Crystal record: Pb4TeSSe2 (P4mm)

This crystal was modelled from Pb2SSe (Pmn21; itself made from GeSe by substitution) by making a 1 + 1 superlattice of S and Te (100) planes ({110} on the underlying cubic axes).

Method
Our DFT code relaxed the cell in PBEsol, with our DFT code's soft PAW datasets, plane waves to 420 eV, Gaussian smearing of 0.02 eV. That geometry also served for mBJ (VASP). A copy was also relaxed with the machine-learned potential SevenNet-l3i5.

Computing times, on virtual CPUs of a shared Intel Xeon (Granite Rapids) server
Method | k-points | One run
PBEsol (our DFT code) | 6×6×2 | 57 s on 1 CPU
mBJ (VASP) | 6×6×2 | not given
SevenNet-l3i5 | n/a | under 1 s on 1 CPU
One run is the wall time to compute the 8-atom cell from scratch, at fixed geometry with those k-points, plus any analysis of its bands, orbitals and charges, which differs between methods.

Spin-orbit coupling is left out of the properties listed below, though the crystal holds Pb and Te. The formation energy's elemental references include the S8 molecule. In PBEsol, the conduction edge lies off the points of symmetry and was only roughly located, which at times puts the electron mass 10% or more off.

Structure
data_Pb4TeSSe2
_symmetry_space_group_name_H-M 'P4mm'
_symmetry_Int_Tables_number 99
_cell_length_a 4.343
_cell_length_b 4.343
_cell_length_c 12.422
_cell_angle_alpha 90
_cell_angle_beta 90
_cell_angle_gamma 90
loop_
_atom_site_label
_atom_site_fract_x
_atom_site_fract_y
_atom_site_fract_z
Te1 0.5 0.5 0.1323
S1 0 0 0.8755
Se1 0 0 0.385
Se2 0.5 0.5 0.6315
Pb1 0.5 0.5 0.3838
Pb2 0 0 0.1027
Pb3 0 0 0.6219
Pb4 0.5 0.5 0.8673

Properties
Band gap (eV): PBEsol gives 0.32, mBJ gives 0.72
Formation energy (eV/atom): PBEsol gives −0.467, SevenNet-l3i5 gives −0.502
Volume per atom (Å³): PBEsol gives 29.28, SevenNet-l3i5 gives 31.09
Harmonic-mean electron mass (m_e): PBEsol gives 0.261

In PBEsol the gap is indirect; the valence edge is mainly Te p and Pb s. Local-orbital revPBE in the program SIESTA disagrees on the harmonic-mean electron mass, giving 0.730 m_e.

Stability
At 0 K, SevenNet-l3i5 finds it unstable, with imaginary vibration at the zone centre (down to 53i cm⁻¹).